Relaxed structures: Ta2MoN3

In Ta2MoN3, one N atom in 12 (next to 6 Ta) was replaced by C, P or As. All runs used one cell of 24 atoms, in which the atoms and the lattice relaxed.

Ta2MoN3 (P-6m2), relaxed in LDA (Quantum ESPRESSO):
{"group": "P-6m2", "cell": {"a": 2.891, "c": 8.47}, "sites": [["Mo", "1b", 0, 0, 0.5], ["N", "1e", "2/3", "1/3", 0], ["N", "2i", "2/3", "1/3", 0.3353], ["Ta", "2g", 0, 0, 0.1689]]}

Ta2MoN3 (P-6m2), relaxed in r2SCAN+rVV10+SOC (our DFT code):
{"group": "P-6m2", "cell": {"a": 2.916, "c": 8.548}, "sites": [["Mo", "1b", 0, 0, 0.5], ["N", "1e", "2/3", "1/3", 0], ["N", "2i", "2/3", "1/3", 0.3346], ["Ta", "2g", 0, 0, 0.1688]]}

Ta2MoN3 (P-6m2), relaxed in HISS (our DFT code):
{"group": "P-6m2", "cell": {"a": 2.902, "c": 8.493}, "sites": [["Mo", "1b", 0, 0, 0.5], ["N", "1e", "2/3", "1/3", 0], ["N", "2i", "2/3", "1/3", 0.3356], ["Ta", "2g", 0, 0, 0.1693]]}

Ta2MoN3 (P-6m2), relaxed in HSE06 (our DFT code):
{"group": "P-6m2", "cell": {"a": 2.913, "c": 8.51}, "sites": [["Mo", "1b", 0, 0, 0.5], ["N", "1e", "2/3", "1/3", 0], ["N", "2i", "2/3", "1/3", 0.3359], ["Ta", "2g", 0, 0, 0.1693]]}

C substituting for N (next to 6 Ta) in Ta2MoN3 (P-6m2), 1 in 12, relaxed in r2SCAN (our DFT code):
{"group": "P-6m2", "cell": {"a": 5.859, "c": 8.556}, "sites": [["C", "1a", 0, 0, 0], ["Mo", "1f", "2/3", "1/3", 0.5], ["Mo", "3k", 0.1705, 0.341, 0.5], ["N", "2g", 0, 0, 0.3374], ["N", "3j", 0.0007, 0.5004, 0], ["N", "6n", 0.5013, 0.0027, 0.3362], ["Ta", "2i", "2/3", "1/3", 0.1683], ["Ta", "6n", 0.1662, 0.3324, 0.1684]]}

C substituting for N (next to 6 Ta) in Ta2MoN3 (P-6m2), 1 in 12, relaxed in PBEsol (our DFT code):
{"group": "P-6m2", "cell": {"a": 5.829, "c": 8.515}, "sites": [["C", "1a", 0, 0, 0], ["Mo", "1f", "2/3", "1/3", 0.5], ["Mo", "3k", 0.1685, 0.3369, 0.5], ["N", "2g", 0, 0, 0.3372], ["N", "3j", 0.0007, 0.5003, 0], ["N", "6n", 0.5009, 0.0019, 0.3366], ["Ta", "2i", "2/3", "1/3", 0.1685], ["Ta", "6n", 0.1664, 0.3327, 0.1685]]}

C substituting for N (next to 6 Ta) in Ta2MoN3 (P-6m2), 1 in 12, relaxed in r2SCAN+rVV10+SOC (our DFT code):
{"group": "P-6m2", "cell": {"a": 5.844, "c": 8.544}, "sites": [["C", "1a", 0, 0, 0], ["Mo", "1f", "2/3", "1/3", 0.5], ["Mo", "3k", 0.1702, 0.3404, 0.5], ["N", "2g", 0, 0, 0.3374], ["N", "3j", 0.0007, 0.5004, 0], ["N", "6n", 0.5013, 0.0026, 0.336], ["Ta", "2i", "2/3", "1/3", 0.1682], ["Ta", "6n", 0.1663, 0.3325, 0.1684]]}

C substituting for N (next to 6 Ta) in Ta2MoN3 (P-6m2), 1 in 12, relaxed in HISS (our DFT code):
{"group": "P-6m2", "cell": {"a": 5.814, "c": 8.499}, "sites": [["C", "1a", 0, 0, 0], ["Mo", "1f", "2/3", "1/3", 0.5], ["Mo", "3k", 0.1732, 0.3463, 0.5], ["N", "2g", 0, 0, 0.3386], ["N", "3j", 0.0008, 0.5004, 0], ["N", "6n", 0.5021, 0.0042, 0.337], ["Ta", "2i", "2/3", "1/3", 0.168], ["Ta", "6n", 0.1661, 0.3323, 0.1687]]}

C substituting for N (next to 6 Ta) in Ta2MoN3 (P-6m2), 1 in 12, relaxed in HSE06 (our DFT code):
{"group": "P-6m2", "cell": {"a": 5.834, "c": 8.516}, "sites": [["C", "1a", 0, 0, 0], ["Mo", "1f", "2/3", "1/3", 0.5], ["Mo", "3k", 0.172, 0.344, 0.5], ["N", "2g", 0, 0, 0.3384], ["N", "3j", 0.0008, 0.5004, 0], ["N", "6n", 0.5017, 0.0035, 0.3372], ["Ta", "2i", "2/3", "1/3", 0.1683], ["Ta", "6n", 0.1662, 0.3325, 0.1688]]}

P substituting for N (next to 6 Ta) in Ta2MoN3 (P-6m2), 1 in 12, relaxed in r2SCAN (our DFT code):
{"group": "P-6m2", "cell": {"a": 5.93, "c": 8.662}, "sites": [["Mo", "1f", "2/3", "1/3", 0.5], ["Mo", "3k", 0.1678, 0.3356, 0.5], ["N", "2g", 0, 0, 0.3424], ["N", "3j", 0.0042, 0.5021, 0], ["N", "6n", 0.5029, 0.0057, 0.3372], ["P", "1a", 0, 0, 0], ["Ta", "2i", "2/3", "1/3", 0.1682], ["Ta", "6n", 0.1729, 0.3458, 0.176]]}

P substituting for N (next to 6 Ta) in Ta2MoN3 (P-6m2), 1 in 12, relaxed in PBEsol (our DFT code):
{"group": "P-6m2", "cell": {"a": 5.895, "c": 8.628}, "sites": [["Mo", "1f", "2/3", "1/3", 0.5], ["Mo", "3k", 0.1673, 0.3346, 0.5], ["N", "2g", 0, 0, 0.3419], ["N", "3j", 0.0041, 0.5021, 0], ["N", "6n", 0.5028, 0.0056, 0.338], ["P", "1a", 0, 0, 0], ["Ta", "2i", "2/3", "1/3", 0.1682], ["Ta", "6n", 0.173, 0.346, 0.1764]]}

P substituting for N (next to 6 Ta) in Ta2MoN3 (P-6m2), 1 in 12, relaxed in r2SCAN+rVV10+SOC (our DFT code):
{"group": "P-6m2", "cell": {"a": 5.913, "c": 8.65}, "sites": [["Mo", "1f", "2/3", "1/3", 0.5], ["Mo", "3k", 0.1687, 0.3374, 0.5], ["N", "2g", 0, 0, 0.3421], ["N", "3j", 0.0041, 0.5021, 0], ["N", "6n", 0.503, 0.006, 0.3372], ["P", "1a", 0, 0, 0], ["Ta", "2i", "2/3", "1/3", 0.168], ["Ta", "6n", 0.1728, 0.3457, 0.176]]}

P substituting for N (next to 6 Ta) in Ta2MoN3 (P-6m2), 1 in 12, relaxed in HISS (our DFT code):
{"group": "P-6m2", "cell": {"a": 5.884, "c": 8.6}, "sites": [["Mo", "1f", "2/3", "1/3", 0.5], ["Mo", "3k", 0.1732, 0.3464, 0.5], ["N", "2g", 0, 0, 0.3433], ["N", "3j", 0.0045, 0.5023, 0], ["N", "6n", 0.5042, 0.0084, 0.3377], ["P", "1a", 0, 0, 0], ["Ta", "2i", "2/3", "1/3", 0.1677], ["Ta", "6n", 0.1725, 0.345, 0.1765]]}

P substituting for N (next to 6 Ta) in Ta2MoN3 (P-6m2), 1 in 12, relaxed in HSE06 (our DFT code):
{"group": "P-6m2", "cell": {"a": 5.905, "c": 8.62}, "sites": [["Mo", "1f", "2/3", "1/3", 0.5], ["Mo", "3k", 0.172, 0.3441, 0.5], ["N", "2g", 0, 0, 0.343], ["N", "3j", 0.0046, 0.5023, 0], ["N", "6n", 0.5038, 0.0077, 0.3382], ["P", "1a", 0, 0, 0], ["Ta", "2i", "2/3", "1/3", 0.1679], ["Ta", "6n", 0.1727, 0.3453, 0.1766]]}

As substituting for N (next to 6 Ta) in Ta2MoN3 (P-6m2), 1 in 12, relaxed in r2SCAN (our DFT code):
{"group": "P-6m2", "cell": {"a": 5.952, "c": 8.706}, "sites": [["As", "1a", 0, 0, 0], ["Mo", "1f", "2/3", "1/3", 0.5], ["Mo", "3k", 0.1679, 0.3358, 0.5], ["N", "2g", 0, 0, 0.3438], ["N", "3j", 0.0047, 0.5023, 0], ["N", "6n", 0.5032, 0.0064, 0.3378], ["Ta", "2i", "2/3", "1/3", 0.1681], ["Ta", "6n", 0.175, 0.35, 0.179]]}

As substituting for N (next to 6 Ta) in Ta2MoN3 (P-6m2), 1 in 12, relaxed in PBEsol (our DFT code):
{"group": "P-6m2", "cell": {"a": 5.917, "c": 8.671}, "sites": [["As", "1a", 0, 0, 0], ["Mo", "1f", "2/3", "1/3", 0.5], ["Mo", "3k", 0.1673, 0.3346, 0.5], ["N", "2g", 0, 0, 0.3433], ["N", "3j", 0.0046, 0.5023, 0], ["N", "6n", 0.5032, 0.0063, 0.3387], ["Ta", "2i", "2/3", "1/3", 0.1681], ["Ta", "6n", 0.1751, 0.3502, 0.1794]]}

As substituting for N (next to 6 Ta) in Ta2MoN3 (P-6m2), 1 in 12, relaxed in LDA (Quantum ESPRESSO):
{"group": "P-6m2", "cell": {"a": 5.882, "c": 8.62}, "sites": [["As", "1a", 0, 0, 0], ["Mo", "1f", "2/3", "1/3", 0.5], ["Mo", "3k", 0.1675, 0.335, 0.5], ["N", "2g", 0, 0, 0.3432], ["N", "3j", 0.0047, 0.5024, 0], ["N", "6n", 0.5033, 0.0065, 0.3391], ["Ta", "2i", "2/3", "1/3", 0.1681], ["Ta", "6n", 0.1752, 0.3505, 0.1796]]}

As substituting for N (next to 6 Ta) in Ta2MoN3 (P-6m2), 1 in 12, relaxed in r2SCAN+rVV10+SOC (our DFT code):
{"group": "P-6m2", "cell": {"a": 5.935, "c": 8.694}, "sites": [["As", "1a", 0, 0, 0], ["Mo", "1f", "2/3", "1/3", 0.5], ["Mo", "3k", 0.1686, 0.3373, 0.5], ["N", "2g", 0, 0, 0.3435], ["N", "3j", 0.0046, 0.5023, 0], ["N", "6n", 0.5033, 0.0066, 0.3378], ["Ta", "2i", "2/3", "1/3", 0.1679], ["Ta", "6n", 0.1749, 0.3498, 0.179]]}

As substituting for N (next to 6 Ta) in Ta2MoN3 (P-6m2), 1 in 12, relaxed in HISS (our DFT code):
{"group": "P-6m2", "cell": {"a": 5.905, "c": 8.644}, "sites": [["As", "1a", 0, 0, 0], ["Mo", "1f", "2/3", "1/3", 0.5], ["Mo", "3k", 0.1729, 0.3459, 0.5], ["N", "2g", 0, 0, 0.3445], ["N", "3j", 0.0051, 0.5026, 0], ["N", "6n", 0.5045, 0.0089, 0.3383], ["Ta", "2i", "2/3", "1/3", 0.1679], ["Ta", "6n", 0.1745, 0.3489, 0.1795]]}

As substituting for N (next to 6 Ta) in Ta2MoN3 (P-6m2), 1 in 12, relaxed in HSE06 (our DFT code):
{"group": "P-6m2", "cell": {"a": 5.925, "c": 8.663}, "sites": [["As", "1a", 0, 0, 0], ["Mo", "1f", "2/3", "1/3", 0.5], ["Mo", "3k", 0.1717, 0.3435, 0.5], ["N", "2g", 0, 0, 0.3445], ["N", "3j", 0.0052, 0.5026, 0], ["N", "6n", 0.5041, 0.0082, 0.3389], ["Ta", "2i", "2/3", "1/3", 0.168], ["Ta", "6n", 0.1747, 0.3493, 0.1796]]}
